Relaxed structures: In3Ga2

In In3Ga2, one In atom in 15 (12-fold site) was replaced by Mg or Sn. All runs used one cell of 25 atoms, in which the atoms and the lattice relaxed.

In3Ga2 (I4/mmm), relaxed in PBE (GPAW):
{"group": "I4/mmm", "cell": {"a": 3.31, "c": 21.744}, "sites": [["Ga", "4e", 0, 0, 0.2116], ["In", "2a", 0, 0, 0], ["In", "4e", 0, 0, 0.3859]]}

Mg substituting for In (12-fold site) in In3Ga2 (I4/mmm), 1 in 15, relaxed in PBE (GPAW):
{"group": "I4/m", "cell": {"a": 7.375, "c": 21.636}, "sites": [["Ga", "4e", 0, 0, 0.2121], ["Ga", "16i", 0.1013, 0.3009, 0.2892], ["In", "4e", 0, 0, 0.3861], ["In", "8h", 0.1112, 0.2987, 0.5], ["In", "16i", 0.0963, 0.2991, 0.112], ["Mg", "2a", 0, 0, 0]]}

Sn substituting for In (12-fold site) in In3Ga2 (I4/mmm), 1 in 15, relaxed in PBE (GPAW):
{"group": "I4/m", "cell": {"a": 7.381, "c": 21.92}, "sites": [["Ga", "4e", 0, 0, 0.2136], ["Ga", "16i", 0.1025, 0.3024, 0.2882], ["In", "4e", 0, 0, 0.3846], ["In", "8h", 0.0983, 0.2996, 0.5], ["In", "16i", 0.1009, 0.2999, 0.1149], ["Sn", "2a", 0, 0, 0]]}
